Relaxed structures: Pt2CuAl

The crystal structure of Pt2CuAl was changed from I4/mmm to Pmmm, Fm-3m or Cmmm. The composition was held, and the atoms and the lattice relaxed within each structure's symmetry.

Pt2CuAl (I4/mmm), relaxed in SCAN (VASP):
{"group": "I4/mmm", "cell": {"a": 3.924, "c": 6.927}, "sites": [["Al", "2b", 0, 0, 0.5], ["Cu", "2a", 0, 0, 0], ["Pt", "4d", 0, 0.5, 0.25]]}

Pt2CuAl (I4/mmm), relaxed in HISS (our DFT code):
{"group": "I4/mmm", "cell": {"a": 4.001, "c": 6.824}, "sites": [["Al", "2b", 0, 0, 0.5], ["Cu", "2a", 0, 0, 0], ["Pt", "4d", 0, 0.5, 0.25]]}

Pt2CuAl (Pmmm), relaxed in GAM (VASP):
{"group": "Pmmm", "cell": {"a": 2.911, "b": 3.363, "c": 5.817}, "sites": [["Al", "1h", 0.5, 0.5, 0.5], ["Cu", "1f", 0.5, 0.5, 0], ["Pt", "2q", 0, 0, 0.2545]]}

Pt2CuAl (Pmmm), relaxed in SCAN (VASP):
{"group": "Pmmm", "cell": {"a": 2.793, "b": 3.441, "c": 5.552}, "sites": [["Al", "1h", 0.5, 0.5, 0.5], ["Cu", "1f", 0.5, 0.5, 0], ["Pt", "2q", 0, 0, 0.2509]]}

Pt2CuAl (Pmmm), relaxed in HISS (our DFT code):
{"group": "Pmmm", "cell": {"a": 2.841, "b": 3.39, "c": 5.669}, "sites": [["Al", "1h", 0.5, 0.5, 0.5], ["Cu", "1f", 0.5, 0.5, 0], ["Pt", "2q", 0, 0, 0.2541]]}

Pt2CuAl (Fm-3m), unstable to distortion according to a learned potential, relaxed in GAM (VASP):
{"group": "Fm-3m", "cell": {"a": 6.106}, "sites": [["Al", "4b", 0, 0, 0.5], ["Cu", "4a", 0, 0, 0], ["Pt", "8c", 0.25, 0.25, 0.25]]}

Pt2CuAl (Fm-3m), unstable to distortion according to a learned potential, relaxed in SCAN (VASP):
{"group": "Fm-3m", "cell": {"a": 5.978}, "sites": [["Al", "4b", 0, 0, 0.5], ["Cu", "4a", 0, 0, 0], ["Pt", "8c", 0.25, 0.25, 0.25]]}

Pt2CuAl (Fm-3m), unstable to distortion according to a learned potential, relaxed in HISS (our DFT code):
{"group": "Fm-3m", "cell": {"a": 6.024}, "sites": [["Al", "4b", 0, 0, 0.5], ["Cu", "4a", 0, 0, 0], ["Pt", "8c", 0.25, 0.25, 0.25]]}

Pt2CuAl (Fm-3m), unstable to distortion according to a learned potential, relaxed in HSE06 (our DFT code):
{"group": "Fm-3m", "cell": {"a": 6.042}, "sites": [["Al", "4b", 0, 0, 0.5], ["Cu", "4a", 0, 0, 0], ["Pt", "8c", 0.25, 0.25, 0.25]]}

Pt2CuAl (Cmmm), relaxed in GAM (VASP):
{"group": "Cmmm", "cell": {"a": 5.765, "b": 6.816, "c": 2.906}, "sites": [["Al", "2d", 0, 0, 0.5], ["Cu", "2c", 0, 0.5, 0.5], ["Pt", "4e", 0.25, 0.25, 0]]}

Pt2CuAl (Cmmm), relaxed in LDA (Quantum ESPRESSO):
{"group": "Cmmm", "cell": {"a": 5.527, "b": 6.852, "c": 2.812}, "sites": [["Al", "2d", 0, 0, 0.5], ["Cu", "2c", 0, 0.5, 0.5], ["Pt", "4e", 0.25, 0.25, 0]]}

Pt2CuAl (Cmmm), relaxed in SCAN (VASP):
{"group": "Cmmm", "cell": {"a": 5.501, "b": 6.936, "c": 2.803}, "sites": [["Al", "2d", 0, 0, 0.5], ["Cu", "2c", 0, 0.5, 0.5], ["Pt", "4e", 0.25, 0.25, 0]]}

Pt2CuAl (Cmmm), relaxed in HISS (our DFT code):
{"group": "Cmmm", "cell": {"a": 5.618, "b": 6.853, "c": 2.85}, "sites": [["Al", "2d", 0, 0, 0.5], ["Cu", "2c", 0, 0.5, 0.5], ["Pt", "4e", 0.25, 0.25, 0]]}
